Relaxed structures: ScZr4N5

The outermost plane of N on both faces of a (110) film of ScZr4N5 was replaced by C, O or P. The film has 20 atoms in its cell. They relaxed, at the in-plane lattice that an earlier step gave it.

A (110) film of ScZr4N5, about 10 Å thick ({210} on the underlying cubic axes), relaxed in PBEsol:
20
Lattice="4.5276 0 0 -2.2638 5.0724 0 0 0 22.1298" pbc="T T F"
N 2.264 1.1 6.537
Zr 0 1.096 6.651
N 0 2.965 7.51
Zr 2.264 2.937 7.618
Sc 0 4.988 8.436
N 0 0.008 8.485
N 2.264 1.994 9.544
Zr 0 2.016 9.58
N 0 4.066 10.501
Zr 2.264 4.091 10.551
N 0 1.007 11.629
Zr 2.264 0.981 11.579
Zr 0 3.057 12.55
N 2.264 3.079 12.586
N 0 5.064 13.645
Sc 0 0.085 13.693
Zr 2.264 2.136 14.512
N 0 2.108 14.619
Zr 0 3.976 15.478
N 2.264 3.973 15.593

A (110) film of ScZr4N5, about 10 Å thick ({210} on the underlying cubic axes), with C for the outermost N, relaxed in PBEsol:
20
Lattice="4.5276 0 0 -2.2638 5.0724 0 0 0 22.0564" pbc="T T F"
C 2.264 1.125 6.47
Zr 0 1.123 6.562
N 0 2.956 7.502
Zr 2.264 2.961 7.584
N 0 0.031 8.428
Sc 0 5.007 8.4
Zr 0 2.027 9.545
N 2.264 1.999 9.5
N 0 4.078 10.466
Zr 2.264 4.09 10.534
Zr 2.264 0.982 11.523
N 0 0.995 11.591
Zr 0 3.045 12.511
N 2.264 3.073 12.556
N 0 5.041 13.629
Sc 0 0.065 13.657
Zr 2.264 2.112 14.473
N 0 2.116 14.554
Zr 0 3.949 15.495
C 2.264 3.947 15.586

A (110) film of ScZr4N5, about 10 Å thick ({210} on the underlying cubic axes), with O for the outermost N, relaxed in PBEsol:
20
Lattice="4.5276 0 0 -2.2638 5.0724 0 0 0 22.0564" pbc="T T F"
O 2.264 1.075 6.531
Zr 0 1.085 6.641
N 0 2.997 7.445
Zr 2.264 2.972 7.575
Sc 0 4.968 8.432
N 2.264 5.068 8.475
Zr 0 2.005 9.527
N 2.264 1.994 9.503
N 0 4.057 10.478
Zr 2.264 4.092 10.493
N 0 1.015 11.579
Zr 2.264 0.981 11.563
Zr 0 3.068 12.529
N 2.264 3.079 12.553
N 2.264 0.005 13.581
Sc 0 0.105 13.624
Zr 2.264 2.101 14.482
N 0 2.075 14.611
Zr 0 3.987 15.416
O 2.264 3.997 15.526

A (110) film of ScZr4N5, about 10 Å thick ({210} on the underlying cubic axes), with P for the outermost N, relaxed in PBEsol:
20
Lattice="4.5276 0 0 -2.2638 5.0724 0 0 0 22.0564" pbc="T T F"
P 2.264 0.994 5.763
Zr 0 1.144 6.59
N 0 2.998 7.544
Zr 2.264 3.02 7.551
N 0 0.018 8.457
Sc 0 4.965 8.46
Zr 0 2.007 9.535
N 2.264 2.017 9.476
N 0 4.055 10.475
Zr 2.264 4.085 10.515
Zr 2.264 0.987 11.542
N 0 1.017 11.582
Zr 0 3.066 12.522
N 2.264 3.056 12.581
Sc 0 0.107 13.597
N 0 5.055 13.6
N 0 2.075 14.512
Zr 2.264 2.053 14.505
Zr 0 3.929 15.467
P 2.264 4.078 16.293
